Relaxed structures: Ag3PSe4

The amount of Sn in Ag3PSe4 was varied, by putting it in place of one Ag atom (site 1 of 2) in cells of 32 and 16 atoms. In each cell the atoms and the lattice relaxed.

Ag3PSe4 (Pmn21), relaxed in optB88-vdW (CP2K):
{"group": "Pmn2_1", "cell": {"a": 8.036, "b": 7.454, "c": 6.741}, "sites": [["Ag", "2a", 0, 0.1612, 0.0539], ["Ag", "4b", 0.2033, 0.2733, 0.4291], ["P", "2a", 0, 0.7954, 0.4613], ["Se", "2a", 0, 0.0603, 0.6302], ["Se", "2a", 0, 0.8087, 0.1243], ["Se", "4b", 0.2269, 0.6317, 0.5548]]}

Sn substituting for Ag (site 1 of 2) in Ag3PSe4 (Pmn21), 8.33% Sn, relaxed in r2SCAN (our DFT code):
32
Lattice="0 -7.096 -6.9693 0 6.8298 -6.6813 8.4019 -0.1331 -6.8253" pbc="T T T"
Ag 6.424 -2.333 -16.899
Se 6.382 -2.305 -14.244
Se 4.235 0.619 -14.218
Ag 6.356 -4.939 -13.565
P 4.415 -1.477 -13.508
Ag 6.353 1.587 -12.966
Se 4.326 -1.672 -11.286
Se 0 -1.037 -11.299
Se 4.076 5.291 -11.142
Se 6.586 -4.815 -10.934
Se 1.815 2.148 -10.79
Se 1.912 -4.9 -10.567
Se 6.49 2.063 -10.423
Ag 4.611 -6.392 -10.172
Ag 1.978 -2.2 -10.074
Ag 3.791 0.571 -10.028
P 0 1.06 -9.975
Ag 6.51 -2.349 -9.86
Ag 1.892 4.614 -9.716
Se 0 -6.175 -7.799
Se 0 2.071 -7.747
Se 5.579 -2.697 -7.46
Se 2.02 -2.172 -7.418
Se 4.167 0.752 -7.393
Se 2.823 4.266 -7.316
Ag 0 -0.428 -6.758
Sn 0 4.985 -6.813
Ag 2.046 -4.805 -6.74
P 3.987 -1.344 -6.683
Ag 2.049 1.72 -6.14
Se 0 -0.808 -4.074
P 0 1.192 -3.073

Sn substituting for Ag (site 1 of 2) in Ag3PSe4 (Pmn21), 8.33% Sn, relaxed in PBEsol (our DFT code):
32
Lattice="0 -6.9397 -6.8354 0 6.7357 -6.6103 8.2922 -0.102 -6.7228" pbc="T T T"
Se 6.339 -2.195 -14.076
Se 4.187 0.73 -14.005
Ag 6.258 -4.74 -13.349
P 4.373 -1.38 -13.299
Ag 6.308 1.599 -12.751
Se 0 -1.026 -11.161
Se 4.352 -1.614 -11.06
Se 3.941 5.224 -10.948
Se 6.477 -4.691 -10.759
Se 1.815 2.147 -10.647
Se 1.951 -4.743 -10.368
Se 6.341 2.094 -10.256
Ag 4.552 -6.25 -9.974
Ag 2.02 -2.086 -9.973
Ag 3.74 0.588 -9.862
P 0 0.997 -9.877
Ag 6.272 4.752 -9.86
Ag 6.516 -2.283 -9.624
Ag 1.776 4.554 -9.512
Se 0 -5.965 -7.597
Se 0 2.051 -7.634
Se 1.953 -2.093 -7.353
Se 5.476 -2.704 -7.329
Se 4.105 0.832 -7.282
Se 2.816 4.134 -7.217
Sn 0 4.905 -6.894
Ag 0 -0.418 -6.656
Ag 2.034 -4.638 -6.626
P 3.919 -1.278 -6.576
Ag 1.984 1.701 -6.028
Se 0 -0.77 -4.021
P 0 1.244 -3.003

Sn substituting for Ag (site 1 of 2) in Ag3PSe4 (Pmn21), 8.33% Sn, relaxed in HSE06 (our DFT code):
32
Lattice="0 -7.1313 -6.9509 0 6.8511 -6.6508 8.5756 -0.1401 -6.8008" pbc="T T T"
Se 6.429 -2.334 -14.166
Se 4.34 0.606 -14.161
Ag 6.474 -5.021 -13.542
P 4.474 -1.492 -13.458
Ag 6.459 1.636 -12.964
Se 4.348 -1.677 -11.244
Se 0 -1.011 -11.185
Se 4.227 5.314 -11.094
Se 6.765 -4.824 -10.899
Se 1.81 2.167 -10.749
Se 1.904 -4.975 -10.545
Se 6.672 2.016 -10.395
Ag 4.88 -6.472 -10.11
Ag 1.964 -2.309 -10.056
Ag 3.696 0.52 -9.96
Ag 6.56 -2.33 -9.912
P 0 1.129 -9.903
Ag 6.612 4.682 -9.906
Ag 2.016 4.661 -9.762
Se 0 -6.211 -7.782
Se 0 2.067 -7.719
Se 5.749 -2.626 -7.434
Se 2.146 -2.194 -7.365
Se 4.236 0.746 -7.36
Se 2.827 4.365 -7.284
Ag 2.101 -4.881 -6.741
P 4.101 -1.352 -6.658
Ag 0 -0.486 -6.726
Sn 0 5.03 -6.695
Ag 2.117 1.776 -6.163
Se 0 -0.835 -4.031
P 0 1.169 -3.075

Sn substituting for Ag (site 1 of 2) in Ag3PSe4 (Pmn21), 8.33% Sn, relaxed in optB88-vdW (CP2K):
32
Lattice="0 -7.2449 -7.1146 0 6.9296 -6.7763 8.43 -0.1577 -6.9455" pbc="T T T"
Ag 6.473 -2.414 -17.151
Se 6.446 -2.42 -14.47
Se 4.245 0.557 -14.515
Ag 6.357 -5.102 -13.798
P 4.429 -1.568 -13.755
Ag 6.349 1.529 -13.165
Se 4.314 -1.754 -11.487
Se 0 -1.041 -11.489
Se 4.116 5.334 -11.318
Se 6.58 -4.891 -11.14
Se 1.85 2.196 -10.97
Se 1.939 -4.979 -10.765
Se 6.491 2.108 -10.595
Ag 4.497 -6.465 -10.46
Ag 3.933 0.623 -10.291
Ag 1.958 -2.256 -10.205
P 0 1.076 -10.152
Ag 6.529 -2.4 -10.032
Ag 1.901 4.688 -9.863
Se 0 -6.333 -7.941
Se 0 2.094 -7.883
Se 5.572 -2.844 -7.614
Se 4.185 0.714 -7.569
Se 1.984 -2.262 -7.525
Se 2.858 4.243 -7.445
Ag 2.073 -4.944 -6.852
Ag 0 -0.448 -6.896
Sn 0 5.026 -6.876
P 4.001 -1.411 -6.81
Ag 2.081 1.687 -6.22
Se 0 -0.811 -4.172
P 0 1.204 -3.11

Sn substituting for Ag (site 1 of 2) in Ag3PSe4 (Pmn21), 16.7% Sn, relaxed in r2SCAN (our DFT code):
16
Lattice="0 0.3536 6.5318 0 8.0926 0.3837 -7.5866 0 0" pbc="T T T"
P -3.793 6.589 0.452
Ag -5.73 1.537 0.927
Ag -1.856 1.537 0.927
Se 0 7.665 2.444
Se -3.793 6.708 2.697
Ag -3.793 1.153 3.126
Se -5.786 3.053 3.109
Se -1.801 3.053 3.109
Ag -6.148 5.678 3.489
Ag -1.439 5.678 3.489
P 0 2.11 4.109
Se -3.793 0.967 5.873
Se 0 3.209 6.066
Se -5.506 5.654 6.284
Se -2.08 5.654 6.284
Sn 0 7.511 6.369

Sn substituting for Ag (site 1 of 2) in Ag3PSe4 (Pmn21), 16.7% Sn, relaxed in PBEsol (our DFT code):
16
Lattice="0 0.3633 6.4417 0 7.782 0.4072 -7.5272 0 0" pbc="T T T"
P -3.764 6.285 0.501
Ag -5.682 1.441 0.849
Ag -1.845 1.441 0.849
Se 0 7.427 2.467
Se -3.764 6.487 2.755
Se -5.757 2.998 2.965
Se -1.77 2.998 2.965
Ag -3.764 1.236 3.051
Ag -6.082 5.569 3.657
Ag -1.445 5.569 3.657
P 0 1.973 3.953
Se -3.764 0.973 5.742
Se 0 3.098 5.928
Se -5.5 5.316 6.282
Se -2.027 5.316 6.282
Sn 0 7.227 6.271

Sn substituting for Ag (site 1 of 2) in Ag3PSe4 (Pmn21), 16.7% Sn, relaxed in optB88-vdW (CP2K):
16
Lattice="0 0.3801 6.6258 0 8.1368 0.4196 -7.675 0 0" pbc="T T T"
P -3.838 6.562 0.5
Ag -5.758 1.571 0.893
Ag -1.918 1.571 0.893
Se 0 7.748 2.523
Se -3.838 6.775 2.789
Ag -3.838 1.243 3.141
Se -5.862 3.133 3.099
Se -1.813 3.133 3.099
Ag -6.201 5.791 3.687
Ag -1.474 5.791 3.687
P 0 2.119 4.114
Se -3.838 0.952 5.897
Se 0 3.263 6.117
Se -5.593 5.582 6.453
Se -2.082 5.582 6.453
Sn 0 7.517 6.497
